Relaxed structures: SnGe2SiO8

In SnGe2SiO8 at 4 GPa, every Sn atom was replaced by Zr, Hf or W. Each began in the structure of SnGe2SiO8, and the atoms and the lattice relaxed at 4 GPa within its symmetry.

ZrGe2SiO8 (Imm2), at 4 GPa, relaxed in r2SCAN (VASP):
{"group": "Imm2", "cell": {"a": 6.211, "b": 6.39, "c": 5.873}, "sites": [["Ge", "2a", 0, 0, 0.501], ["Ge", "2b", 0, 0.5, 0.2449], ["O", "4c", 0.2043, 0, 0.7298], ["O", "4c", 0.2097, 0, 0.2705], ["O", "4d", 0, 0.3148, 0.511], ["O", "4d", 0, 0.3179, 0.9849], ["Si", "2b", 0, 0.5, 0.758], ["Zr", "2a", 0, 0, 0.0038]]}

HfGe2SiO8 (Imm2), at 4 GPa, relaxed in r2SCAN (VASP):
{"group": "Imm2", "cell": {"a": 6.209, "b": 6.358, "c": 5.839}, "sites": [["Ge", "2a", 0, 0, 0.5009], ["Ge", "2b", 0, 0.5, 0.2452], ["Hf", "2a", 0, 0, 0.0032], ["O", "4c", 0.2038, 0, 0.7323], ["O", "4c", 0.209, 0, 0.2678], ["O", "4d", 0, 0.3141, 0.5111], ["O", "4d", 0, 0.3168, 0.9854], ["Si", "2b", 0, 0.5, 0.7574]]}

WGe2SiO8 (Imm2), at 4 GPa, relaxed in r2SCAN (VASP):
{"group": "Imm2", "cell": {"a": 6.112, "b": 6.234, "c": 5.923}, "sites": [["Ge", "2a", 0, 0, 0.5004], ["Ge", "2b", 0, 0.5, 0.2569], ["O", "4c", 0.2015, 0, 0.7365], ["O", "4c", 0.2053, 0, 0.2629], ["O", "4d", 0, 0.3096, 0.982], ["O", "4d", 0, 0.3129, 0.515], ["Si", "2b", 0, 0.5, 0.7494], ["W", "2a", 0, 0, 0.0003]]}
